Relaxed structures: Pb2Sn6Se7S

Biaxial strain was applied to Pb2Sn6Se7S in the (010) plane. Positive strain is tensile. Indices refer to the conventional cell of the ordered crystal (Cm). The atoms and the rest of the lattice relaxed, so that the only stress is the imposed one.

Pb2Sn6Se7S (Cm), -2% biaxial strain in the (010) plane, relaxed in r2SCAN+rVV10 (VASP):
{"group": "Cm", "cell": {"a": 12.431, "b": 8.583, "c": 8.452, "beta": 111.36}, "sites": [["Pb", "2a", 0.4958, 0.5, 0.0175], ["Pb", "2a", 0.4999, 0, 0.0183], ["S", "2a", 0.233, 0.5, 0.6359], ["Se", "2a", 0.2424, 0, 0.6512], ["Se", "2a", 0.2431, 0, 0.1469], ["Se", "2a", 0.2446, 0.5, 0.1526], ["Se", "4b", 0.0261, 0.2518, 0.7798], ["Se", "4b", 0.0286, 0.2479, 0.2921], ["Sn", "2a", 0.0075, 0.5, 0.5217], ["Sn", "2a", 0.0082, 0, 0.5186], ["Sn", "4b", 0.2551, 0.2452, 0.9337], ["Sn", "4b", 0.2607, 0.2628, 0.4403]]}

Pb2Sn6Se7S (Cm), -2% biaxial strain in the (010) plane, relaxed in rev-vdW-DF2 (VASP):
{"group": "Cm", "cell": {"a": 12.424, "b": 8.69, "c": 8.417, "beta": 111.52}, "sites": [["Pb", "2a", 0.0008, 0.5, 0.0217], ["Pb", "2a", 0.4985, 0.5, 0.0208], ["S", "2a", 0.2366, 0.5, 0.6423], ["Se", "2a", 0.2455, 0, 0.6535], ["Se", "2a", 0.2472, 0, 0.1519], ["Se", "2a", 0.248, 0.5, 0.1548], ["Se", "4b", 0.0214, 0.2508, 0.7791], ["Se", "4b", 0.0248, 0.2489, 0.2909], ["Sn", "2a", 0.0081, 0, 0.5218], ["Sn", "2a", 0.0084, 0.5, 0.5237], ["Sn", "4b", 0.2547, 0.2464, 0.927], ["Sn", "4b", 0.2605, 0.262, 0.4351]]}

Pb2Sn6Se7S (Cm), -1% biaxial strain in the (010) plane, relaxed in r2SCAN+rVV10 (VASP):
{"group": "Cm", "cell": {"a": 12.558, "b": 8.52, "c": 8.538, "beta": 111.36}, "sites": [["Pb", "2a", 0.0001, 0.5, 0.018], ["Pb", "2a", 0.4976, 0.5, 0.0185], ["S", "2a", 0.2316, 0.5, 0.6343], ["Se", "2a", 0.2408, 0, 0.6498], ["Se", "2a", 0.2425, 0, 0.1458], ["Se", "2a", 0.243, 0.5, 0.1512], ["Se", "4b", 0.0276, 0.2518, 0.7797], ["Se", "4b", 0.0296, 0.248, 0.2917], ["Sn", "2a", 0.0082, 0, 0.5186], ["Sn", "2a", 0.0082, 0.5, 0.5218], ["Sn", "4b", 0.2547, 0.2467, 0.9352], ["Sn", "4b", 0.2598, 0.2615, 0.4418]]}

Pb2Sn6Se7S (Cm), -1% biaxial strain in the (010) plane, relaxed in rev-vdW-DF2 (VASP):
{"group": "Cm", "cell": {"a": 12.551, "b": 8.623, "c": 8.503, "beta": 111.52}, "sites": [["Pb", "2a", 0.0013, 0.5, 0.0211], ["Pb", "2a", 0.4997, 0.5, 0.0209], ["S", "2a", 0.2349, 0.5, 0.6405], ["Se", "2a", 0.2441, 0, 0.653], ["Se", "2a", 0.2462, 0, 0.1507], ["Se", "2a", 0.2465, 0.5, 0.1543], ["Se", "4b", 0.0228, 0.251, 0.7788], ["Se", "4b", 0.0261, 0.2487, 0.2906], ["Sn", "2a", 0.0085, 0, 0.5213], ["Sn", "2a", 0.0089, 0.5, 0.5231], ["Sn", "4b", 0.2542, 0.2471, 0.9286], ["Sn", "4b", 0.2597, 0.2615, 0.4369]]}

Pb2Sn6Se7S (Cm), +1% biaxial strain in the (010) plane, relaxed in r2SCAN+rVV10 (VASP):
{"group": "Cm", "cell": {"a": 12.812, "b": 8.419, "c": 8.71, "beta": 111.36}, "sites": [["Pb", "2a", 0.0021, 0.5, 0.0279], ["Pb", "2a", 0.0024, 0, 0.0293], ["S", "2a", 0.2284, 0.5, 0.6283], ["Se", "2a", 0.2382, 0, 0.6441], ["Se", "2a", 0.2404, 0.5, 0.1452], ["Se", "2a", 0.2419, 0, 0.1404], ["Se", "4b", 0.0305, 0.2517, 0.7769], ["Se", "4b", 0.0305, 0.2483, 0.2884], ["Sn", "2a", 0.0098, 0, 0.5291], ["Sn", "2a", 0.01, 0.5, 0.5301], ["Sn", "4b", 0.2539, 0.2491, 0.9344], ["Sn", "4b", 0.2564, 0.2597, 0.4403]]}

Pb2Sn6Se7S (Cm), +1% biaxial strain in the (010) plane, relaxed in rev-vdW-DF2 (VASP):
{"group": "Cm", "cell": {"a": 12.805, "b": 8.504, "c": 8.675, "beta": 111.52}, "sites": [["Pb", "2a", 0.0028, 0, 0.0225], ["Pb", "2a", 0.0029, 0.5, 0.0223], ["S", "2a", 0.2317, 0.5, 0.6363], ["Se", "2a", 0.2413, 0, 0.6509], ["Se", "2a", 0.2436, 0.5, 0.1522], ["Se", "2a", 0.2447, 0, 0.1478], ["Se", "4b", 0.0257, 0.251, 0.7782], ["Se", "4b", 0.028, 0.2487, 0.2896], ["Sn", "2a", 0.0096, 0, 0.5228], ["Sn", "2a", 0.0099, 0.5, 0.5232], ["Sn", "4b", 0.2533, 0.2484, 0.9312], ["Sn", "4b", 0.2576, 0.2606, 0.4392]]}

Pb2Sn6Se7S (Cm), +2% biaxial strain in the (010) plane, relaxed in r2SCAN+rVV10 (VASP):
{"group": "Cm", "cell": {"a": 12.939, "b": 8.38, "c": 8.797, "beta": 111.36}, "sites": [["Pb", "2a", 0.0035, 0.5, 0.0345], ["Pb", "2a", 0.0044, 0, 0.0344], ["S", "2a", 0.2266, 0.5, 0.6251], ["Se", "2a", 0.2368, 0, 0.6408], ["Se", "2a", 0.2391, 0.5, 0.1416], ["Se", "2a", 0.2413, 0, 0.1374], ["Se", "4b", 0.031, 0.2485, 0.2865], ["Se", "4b", 0.032, 0.2516, 0.7753], ["Sn", "2a", 0.0107, 0.5, 0.5341], ["Sn", "2a", 0.0108, 0, 0.5362], ["Sn", "4b", 0.2535, 0.2497, 0.934], ["Sn", "4b", 0.2546, 0.2594, 0.4395]]}

Pb2Sn6Se7S (Cm), +2% biaxial strain in the (010) plane, relaxed in rev-vdW-DF2 (VASP):
{"group": "Cm", "cell": {"a": 12.931, "b": 8.453, "c": 8.761, "beta": 111.52}, "sites": [["Pb", "2a", 0.004, 0.5, 0.0249], ["Pb", "2a", 0.0049, 0, 0.0262], ["S", "2a", 0.2301, 0.5, 0.6337], ["Se", "2a", 0.24, 0, 0.6487], ["Se", "2a", 0.2424, 0.5, 0.15], ["Se", "2a", 0.2442, 0, 0.1457], ["Se", "4b", 0.0271, 0.2512, 0.7774], ["Se", "4b", 0.0286, 0.2486, 0.2885], ["Sn", "2a", 0.0103, 0, 0.5255], ["Sn", "2a", 0.0106, 0.5, 0.5262], ["Sn", "4b", 0.2529, 0.2492, 0.9317], ["Sn", "4b", 0.256, 0.26, 0.4392]]}

Pb2Sn6Se7S (Cm), +2% biaxial strain in the (010) plane, other dimensions held, relaxed in r2SCAN+rVV10 (VASP):
{"group": "Cm", "cell": {"a": 12.939, "b": 8.464, "c": 8.797, "beta": 111.36}, "sites": [["Pb", "2a", 0.0041, 0.5, 0.0362], ["Pb", "2a", 0.0051, 0, 0.0372], ["S", "2a", 0.2268, 0.5, 0.6242], ["Se", "2a", 0.2371, 0, 0.6396], ["Se", "2a", 0.2395, 0.5, 0.1403], ["Se", "2a", 0.2414, 0, 0.1364], ["Se", "4b", 0.0305, 0.2488, 0.2856], ["Se", "4b", 0.0317, 0.2514, 0.7746], ["Sn", "2a", 0.0115, 0.5, 0.5366], ["Sn", "2a", 0.0116, 0, 0.5384], ["Sn", "4b", 0.2532, 0.2493, 0.9337], ["Sn", "4b", 0.2539, 0.2596, 0.439]]}

Pb2Sn6Se7S (Cm), +2% biaxial strain in the (010) plane, other dimensions held, relaxed in rev-vdW-DF2 (VASP):
{"group": "Cm", "cell": {"a": 12.931, "b": 8.561, "c": 8.761, "beta": 111.52}, "sites": [["Pb", "2a", 0.0053, 0.5, 0.0275], ["Pb", "2a", 0.0058, 0, 0.0294], ["S", "2a", 0.2304, 0.5, 0.6325], ["Se", "2a", 0.2409, 0, 0.6476], ["Se", "2a", 0.2431, 0.5, 0.1488], ["Se", "2a", 0.2444, 0, 0.1444], ["Se", "4b", 0.0265, 0.2512, 0.7766], ["Se", "4b", 0.0277, 0.2487, 0.2875], ["Sn", "2a", 0.0116, 0.5, 0.5292], ["Sn", "2a", 0.0118, 0, 0.5283], ["Sn", "4b", 0.2521, 0.2485, 0.9311], ["Sn", "4b", 0.2549, 0.2606, 0.4383]]}
